Relaxed structures: MnZn

Films of MnZn with (110) faces were cut to different thicknesses. Each has the bulk's composition, and bare surfaces. The in-plane lattice was held at the bulk's, and all atoms relaxed.

The (110) surface of MnZn (Pm-3m), 12.5 Å film, spin-polarized, relaxed in PBEsol (VASP):
12
Lattice="2.9405 0 0 0 4.1585 0 0 0 23.3962" pbc="T T F"
Zn 1.47 0 6.329
Mn 0 2.079 6.545
Mn 0 0 8.498
Zn 1.47 2.079 8.635
Zn 1.47 0 10.597
Mn 0 2.079 10.703
Mn 0 0 12.693
Zn 1.47 2.079 12.799
Zn 1.47 0 14.761
Mn 0 2.079 14.898
Mn 0 0 16.852
Zn 1.47 2.079 17.067
